Relaxed structures: In4AsSb3

In In4AsSb3, every In atom was replaced by Al or Ga. Each began in the structure of In4AsSb3, and the atoms and the lattice relaxed within its symmetry.

In4AsSb3 (Amm2), relaxed in optB86b-vdW (VASP):
{"group": "Amm2", "cell": {"a": 4.578, "b": 9.16, "c": 12.921}, "sites": [["As", "2a", 0, 0, 0.1242], ["In", "2b", 0.5, 0, 0.0081], ["In", "2b", 0.5, 0, 0.4999], ["In", "4d", 0, 0.2397, 0.2457], ["Sb", "2a", 0, 0, 0.6264], ["Sb", "4e", 0.5, 0.2495, 0.8749]]}

In4AsSb3 (Amm2), relaxed in MS-PBEl (VASP):
{"group": "Amm2", "cell": {"a": 4.591, "b": 9.15, "c": 12.917}, "sites": [["As", "2a", 0, 0, 0.1249], ["In", "2b", 0.5, 0, 0.009], ["In", "2b", 0.5, 0, 0.4991], ["In", "4d", 0, 0.2405, 0.2461], ["Sb", "2a", 0, 0, 0.6253], ["Sb", "4e", 0.5, 0.2489, 0.8747]]}

Al4AsSb3 (Amm2), relaxed in r2SCAN (our DFT code):
{"group": "Amm2", "cell": {"a": 4.282, "b": 8.566, "c": 12.103}, "sites": [["Al", "2b", 0.5, 0, 0.0093], ["Al", "2b", 0.5, 0, 0.4999], ["Al", "4d", 0, 0.2386, 0.2452], ["As", "2a", 0, 0, 0.1244], ["Sb", "2a", 0, 0, 0.6263], ["Sb", "4e", 0.5, 0.2493, 0.8749]]}

Al4AsSb3 (Amm2), relaxed in optB86b-vdW (VASP):
{"group": "Amm2", "cell": {"a": 4.301, "b": 8.602, "c": 12.151}, "sites": [["Al", "2b", 0.5, 0, 0.0092], ["Al", "2b", 0.5, 0, 0.5], ["Al", "4d", 0, 0.2385, 0.2452], ["As", "2a", 0, 0, 0.1242], ["Sb", "2a", 0, 0, 0.6264], ["Sb", "4e", 0.5, 0.2493, 0.8749]]}

Al4AsSb3 (Amm2), relaxed in MS-PBEl (VASP):
{"group": "Amm2", "cell": {"a": 4.311, "b": 8.623, "c": 12.185}, "sites": [["Al", "2b", 0.5, 0, 0.0092], ["Al", "2b", 0.5, 0, 0.5], ["Al", "4d", 0, 0.2386, 0.2452], ["As", "2a", 0, 0, 0.1244], ["Sb", "2a", 0, 0, 0.6263], ["Sb", "4e", 0.5, 0.2494, 0.8748]]}

Ga4AsSb3 (Amm2), relaxed in r2SCAN (our DFT code):
{"group": "Amm2", "cell": {"a": 4.261, "b": 8.521, "c": 12.036}, "sites": [["As", "2a", 0, 0, 0.125], ["Ga", "2b", 0.5, 0, 0.0085], ["Ga", "2b", 0.5, 0, 0.4998], ["Ga", "4d", 0, 0.2396, 0.2455], ["Sb", "2a", 0, 0, 0.6257], ["Sb", "4e", 0.5, 0.2497, 0.3749]]}

Ga4AsSb3 (Amm2), relaxed in optB86b-vdW (VASP):
{"group": "Amm2", "cell": {"a": 4.287, "b": 8.571, "c": 12.093}, "sites": [["As", "2a", 0, 0, 0.1248], ["Ga", "2b", 0.5, 0, 0.0084], ["Ga", "2b", 0.5, 0, 0.4999], ["Ga", "4d", 0, 0.2396, 0.2456], ["Sb", "2a", 0, 0, 0.6258], ["Sb", "4e", 0.5, 0.2498, 0.3749]]}

Ga4AsSb3 (Amm2), relaxed in MS-PBEl (VASP):
{"group": "Amm2", "cell": {"a": 4.3, "b": 8.58, "c": 12.041}, "sites": [["As", "2a", 0, 0, 0.1262], ["Ga", "2b", 0.5, 0, 0.0086], ["Ga", "2b", 0.5, 0, 0.4993], ["Ga", "4d", 0, 0.243, 0.2459], ["Sb", "2a", 0, 0, 0.6242], ["Sb", "4e", 0.5, 0.2494, 0.875]]}

Ga4AsSb3 (Amm2), held on the lattice of In4AsSb3, relaxed in r2SCAN (our DFT code):
{"group": "Amm2", "cell": {"a": 4.56, "b": 9.125, "c": 12.888}, "sites": [["As", "2a", 0, 0, 0.1267], ["Ga", "2b", 0.5, 0, 0.0076], ["Ga", "2b", 0.5, 0, 0.4996], ["Ga", "4d", 0, 0.2401, 0.246], ["Sb", "2a", 0, 0, 0.6244], ["Sb", "4e", 0.5, 0.2473, 0.3748]]}

Ga4AsSb3 (Amm2), held on the lattice of In4AsSb3, relaxed in PBEsol (our DFT code):
{"group": "Amm2", "cell": {"a": 4.537, "b": 9.079, "c": 12.812}, "sites": [["As", "2a", 0, 0, 0.1264], ["Ga", "2b", 0.5, 0, 0.0076], ["Ga", "2b", 0.5, 0, 0.4996], ["Ga", "4d", 0, 0.24, 0.2459], ["Sb", "2a", 0, 0, 0.6246], ["Sb", "4e", 0.5, 0.2476, 0.375]]}

Ga4AsSb3 (Amm2), held on the lattice of In4AsSb3, relaxed in optB86b-vdW (VASP):
{"group": "Amm2", "cell": {"a": 4.578, "b": 9.16, "c": 12.921}, "sites": [["As", "2a", 0, 0, 0.1264], ["Ga", "2b", 0.5, 0, 0.0077], ["Ga", "2b", 0.5, 0, 0.4996], ["Ga", "4d", 0, 0.24, 0.246], ["Sb", "2a", 0, 0, 0.6245], ["Sb", "4e", 0.5, 0.2477, 0.3749]]}

Ga4AsSb3 (Amm2), held on the lattice of In4AsSb3, relaxed in MS-PBEl (VASP):
{"group": "Amm2", "cell": {"a": 4.592, "b": 9.15, "c": 12.915}, "sites": [["As", "2a", 0, 0, 0.1273], ["Ga", "2b", 0.5, 0, 0.0092], ["Ga", "2b", 0.5, 0, 0.4994], ["Ga", "4d", 0, 0.2412, 0.2457], ["Sb", "2a", 0, 0, 0.6233], ["Sb", "4e", 0.5, 0.248, 0.3747]]}
